Relaxed structures: PbO2

In PbO2, one O atom in 16 was replaced by P or Cl. All runs used one cell of 24 atoms, in which the atoms and the lattice relaxed.

PbO2 (Pbcn), relaxed in GAM (VASP):
{"group": "Pbcn", "cell": {"a": 5.104, "b": 6.129, "c": 5.618}, "sites": [["O", "8d", 0.2325, 0.0992, 0.5734], ["Pb", "4c", 0, 0.1738, 0.25]]}

PbO2 (Pbcn), relaxed in HSE06 (our DFT code):
{"group": "Pbcn", "cell": {"a": 4.985, "b": 5.965, "c": 5.426}, "sites": [["O", "8d", 0.2309, 0.1006, 0.5737], ["Pb", "4c", 0, 0.175, 0.25]]}

PbO2 (Pbcn), relaxed in LDA (CP2K):
{"group": "Pbcn", "cell": {"a": 4.925, "b": 5.852, "c": 5.361}, "sites": [["O", "8d", 0.2352, 0.0928, 0.5696], ["Pb", "4c", 0, 0.1813, 0.25]]}

P substituting for O in PbO2 (Pbcn), 1 in 16, relaxed in r2SCAN (our DFT code):
24
Lattice="-5.0443 -0.175 -5.7763 4.8901 0.0542 -5.6332 4.8337 -6.2086 0.0062" pbc="T T T"
Pb 2.218 -4.268 -9.985
Pb -0.269 -1.249 -9.952
O 3.722 -5.526 -9.116
O 3.367 -2.314 -9.117
O 1.219 -3.784 -8.163
O 0.73 -0.855 -7.899
Pb 4.825 -5.167 -7.193
Pb 2.384 -2.054 -7.16
O 3.53 -3.75 -6.285
O -1.53 -3.888 -6.202
O 3.71 -0.678 -6.099
O -1.993 -0.548 -6.006
P 1.596 -6.043 -5.371
O 1.273 -2.474 -5.266
O 5.783 -5.605 -5.247
O 5.999 -2.636 -5.224
Pb 2.587 -3.997 -4.259
Pb 0.041 -1.082 -4.172
O 3.789 -5.554 -3.179
O 3.569 -2.476 -3.161
O 1.219 -3.827 -2.517
O 1.25 -0.755 -2.443
Pb 4.908 -5.128 -1.43
Pb 2.225 -2.296 -1.396

P substituting for O in PbO2 (Pbcn), 1 in 16, relaxed in PBEsol (our DFT code):
24
Lattice="-5.0458 -0.1744 -5.7698 4.8953 0.0575 -5.6303 4.8353 -6.2105 0.0067" pbc="T T T"
Pb 2.226 -4.264 -9.976
Pb -0.276 -1.254 -9.942
O 3.744 -5.525 -9.115
O 3.366 -2.32 -9.115
O 1.222 -3.781 -8.152
O 0.742 -0.847 -7.91
Pb 4.831 -5.163 -7.184
Pb 2.387 -2.053 -7.156
O 3.534 -3.74 -6.269
O -1.53 -3.885 -6.191
O 3.718 -0.667 -6.095
O -1.976 -0.548 -6.002
P 1.603 -6.058 -5.356
O 1.267 -2.478 -5.268
O 5.795 -5.605 -5.244
O 5.992 -2.636 -5.224
Pb 2.582 -3.999 -4.253
Pb 0.041 -1.081 -4.163
O 3.772 -5.573 -3.172
O 3.584 -2.495 -3.138
O 1.193 -3.803 -2.527
O 1.272 -0.727 -2.449
Pb 4.912 -5.134 -1.425
Pb 2.219 -2.293 -1.393

P substituting for O in PbO2 (Pbcn), 1 in 16, relaxed in GAM (VASP):
24
Lattice="-5.2109 -0.2051 -5.923 5.0165 0.0565 -5.7455 4.959 -6.3372 0.0079" pbc="T T T"
Pb 2.307 -4.296 -10.183
Pb -0.342 -1.298 -10.181
O 3.788 -5.657 -9.306
O 3.477 -2.37 -9.291
O 1.254 -3.885 -8.342
O 0.765 -0.875 -8.128
Pb 4.946 -5.296 -7.357
Pb 2.428 -2.104 -7.299
O -1.603 -3.967 -6.355
O 3.622 -3.843 -6.415
O 3.784 -0.7 -6.216
O -2.185 -0.562 -6.143
P 1.566 -6.17 -5.507
O 5.902 -5.763 -5.395
O 1.284 -2.565 -5.382
O 6.173 -2.675 -5.316
Pb 2.649 -4.112 -4.365
Pb 0.058 -1.113 -4.261
O 3.892 -5.67 -3.27
O 3.634 -2.54 -3.239
O 1.267 -3.958 -2.57
O 1.244 -0.803 -2.483
Pb 5.018 -5.226 -1.478
Pb 2.245 -2.38 -1.446

P substituting for O in PbO2 (Pbcn), 1 in 16, relaxed in HSE06 (our DFT code):
24
Lattice="-5.0273 -0.1689 -5.7408 4.8823 0.0662 -5.6067 4.8172 -6.1804 0.0121" pbc="T T T"
Pb 2.221 -4.217 -9.926
Pb -0.282 -1.222 -9.901
O 3.699 -5.482 -9.058
O 3.383 -2.266 -9.061
O 1.242 -3.759 -8.106
O 0.743 -0.833 -7.867
Pb 4.813 -5.14 -7.147
Pb 2.382 -2.036 -7.121
O -1.535 -3.873 -6.167
O 3.526 -3.732 -6.247
O 3.703 -0.684 -6.072
O -2.002 -0.544 -5.983
P 1.575 -6.017 -5.34
O 5.764 -5.57 -5.211
O 6.013 -2.588 -5.182
O 1.274 -2.436 -5.228
Pb 2.567 -3.978 -4.243
Pb 0.051 -1.06 -4.14
O 3.815 -5.496 -3.167
O 3.537 -2.452 -3.164
O 1.237 -3.844 -2.478
O 1.228 -0.78 -2.41
Pb 4.899 -5.091 -1.419
Pb 2.215 -2.298 -1.386

P substituting for O in PbO2 (Pbcn), 1 in 16, relaxed in LDA (CP2K):
24
Lattice="-4.923 -0.1697 -5.6683 4.7541 0.0529 -5.5119 4.7096 -6.0846 0.0149" pbc="T T T"
Pb 2.142 -4.2 -9.79
Pb -0.255 -1.227 -9.75
O 3.632 -5.419 -8.926
O 3.249 -2.294 -8.917
O 1.145 -3.712 -8.011
O 0.683 -0.854 -7.723
Pb 4.697 -5.047 -7.038
Pb 2.31 -2.004 -7
O -1.46 -3.797 -6.063
O 3.425 -3.662 -6.126
O 3.596 -0.63 -5.955
O -1.908 -0.548 -5.904
P 1.529 -5.909 -5.269
O 1.204 -2.454 -5.164
O 5.644 -5.498 -5.141
O 5.821 -2.6 -5.14
Pb 2.497 -3.931 -4.158
Pb 0.028 -1.073 -4.08
O 3.639 -5.47 -3.102
O 3.494 -2.443 -3.086
O 1.176 -3.713 -2.457
O 1.227 -0.697 -2.416
Pb 4.779 -5.015 -1.404
Pb 2.194 -2.221 -1.367

Cl substituting for O in PbO2 (Pbcn), 1 in 16, relaxed in r2SCAN (our DFT code):
24
Lattice="-5.1525 -0.1291 -5.6447 5.0435 0.0336 -5.5439 5.002 -6.038 -0.0017" pbc="T T T"
Pb 2.319 -4.222 -9.77
Pb -0.233 -1.214 -9.707
O 3.561 -2.482 -8.863
O 3.807 -5.493 -8.836
O 1.222 -3.77 -7.951
O 1.091 -0.691 -8
Pb 4.993 -5.062 -6.994
Pb 2.493 -2.018 -7.036
O -1.148 -0.8 -6.121
O -1.556 -3.781 -6.029
O 3.673 -3.615 -6.015
O 3.875 -0.604 -5.982
Cl 1.364 -5.611 -5.358
O 1.381 -2.388 -5.163
O 6.077 -5.443 -5.13
O 6.307 -2.405 -5.041
Pb -0.102 -1.12 -4.242
Pb 2.592 -3.815 -4.109
O 3.699 -5.463 -3.324
O 3.725 -2.427 -2.981
O 1.057 -0.635 -2.42
O 1.326 -3.643 -2.349
Pb 4.792 -4.958 -1.588
Pb 2.4 -1.941 -1.276

Cl substituting for O in PbO2 (Pbcn), 1 in 16, relaxed in PBEsol (our DFT code):
24
Lattice="-5.1561 -0.1276 -5.6424 5.0509 0.0271 -5.5451 5.0121 -6.033 -0.0062" pbc="T T T"
Pb 2.327 -4.224 -9.77
Pb -0.226 -1.22 -9.709
O 3.577 -2.503 -8.853
O 3.81 -5.503 -8.832
O 1.227 -3.75 -7.954
O 1.105 -0.673 -8.015
Pb 5 -5.057 -6.998
Pb 2.496 -2.013 -7.036
O -1.147 -0.793 -6.118
O -1.546 -3.76 -6.02
O 3.689 -3.6 -6.008
O 3.877 -0.596 -5.976
Cl 1.386 -5.625 -5.38
O 1.371 -2.406 -5.173
O 6.094 -5.454 -5.139
O 6.311 -2.422 -5.054
Pb -0.1 -1.125 -4.237
Pb 2.595 -3.824 -4.112
O 3.692 -5.482 -3.313
O 3.751 -2.453 -2.97
O 1.319 -3.623 -2.359
O 1.07 -0.614 -2.427
Pb 4.8 -4.944 -1.59
Pb 2.405 -1.938 -1.283

Cl substituting for O in PbO2 (Pbcn), 1 in 16, relaxed in GAM (VASP):
24
Lattice="-5.2351 -0.1303 -5.7787 5.115 0.0444 -5.6672 5.073 -6.206 0.0091" pbc="T T T"
Pb 2.348 -4.31 -9.994
Pb -0.244 -1.221 -9.926
O 3.859 -5.623 -9.032
O 3.61 -2.524 -9.05
O 1.097 -0.716 -8.174
O 1.217 -3.881 -8.146
Pb 2.517 -2.091 -7.184
Pb 5.065 -5.209 -7.146
O -1.58 -3.896 -6.177
O -1.181 -0.821 -6.247
O 3.717 -3.72 -6.146
O 3.923 -0.621 -6.109
Cl 1.371 -5.746 -5.452
O 1.388 -2.456 -5.273
O 6.168 -5.584 -5.246
O 6.404 -2.446 -5.152
Pb -0.107 -1.13 -4.339
Pb 2.627 -3.913 -4.199
O 3.764 -5.578 -3.386
O 3.747 -2.454 -3.082
O 1.069 -0.66 -2.468
O 1.345 -3.755 -2.402
Pb 4.869 -5.131 -1.605
Pb 2.442 -2.016 -1.308

Cl substituting for O in PbO2 (Pbcn), 1 in 16, relaxed in HSE06 (our DFT code):
24
Lattice="-5.1158 -0.1241 -5.6186 5.0027 0.0417 -5.514 4.962 -6.0386 0.0076" pbc="T T T"
Pb 2.301 -4.193 -9.716
Pb -0.236 -1.181 -9.656
O 3.793 -5.455 -8.794
O 3.521 -2.438 -8.822
O 1.208 -3.79 -7.907
O 1.067 -0.707 -7.937
Pb 2.472 -2.029 -6.996
Pb 4.956 -5.069 -6.948
O -1.151 -0.804 -6.084
O -1.557 -3.808 -6.013
O 3.628 -3.634 -5.991
O 3.85 -0.618 -5.954
Cl 1.353 -5.597 -5.314
O 6.024 -5.418 -5.09
O 1.374 -2.368 -5.128
O 6.267 -2.372 -5
Pb -0.101 -1.098 -4.223
Pb 2.57 -3.798 -4.082
O 3.693 -5.426 -3.313
O 3.661 -2.376 -2.988
O 1.03 -0.662 -2.392
O 1.325 -3.666 -2.326
Pb 4.759 -4.99 -1.566
Pb 2.38 -1.957 -1.262

Cl substituting for O in PbO2 (Pbcn), 1 in 16, relaxed in LDA (CP2K):
24
Lattice="-5.0286 -0.1221 -5.5296 4.9259 0.0274 -5.4341 4.8898 -5.9458 -0.0037" pbc="T T T"
Pb 2.274 -4.167 -9.578
Pb -0.222 -1.21 -9.501
O 3.5 -2.465 -8.664
O 3.71 -5.424 -8.648
O 1.083 -0.654 -7.854
O 1.188 -3.682 -7.81
Pb 4.878 -4.973 -6.854
Pb 2.433 -1.975 -6.891
O -1.126 -0.77 -5.985
O -1.494 -3.695 -5.896
O 3.6 -3.547 -5.884
O 3.772 -0.587 -5.85
Cl 1.347 -5.537 -5.266
O 1.325 -2.385 -5.073
O 5.957 -5.382 -5.043
O 6.159 -2.385 -4.957
Pb -0.094 -1.118 -4.152
Pb 2.533 -3.772 -4.027
O 3.606 -5.397 -3.237
O 3.648 -2.417 -2.924
O 1.06 -0.601 -2.382
O 1.278 -3.568 -2.314
Pb 4.683 -4.864 -1.558
Pb 2.35 -1.912 -1.26
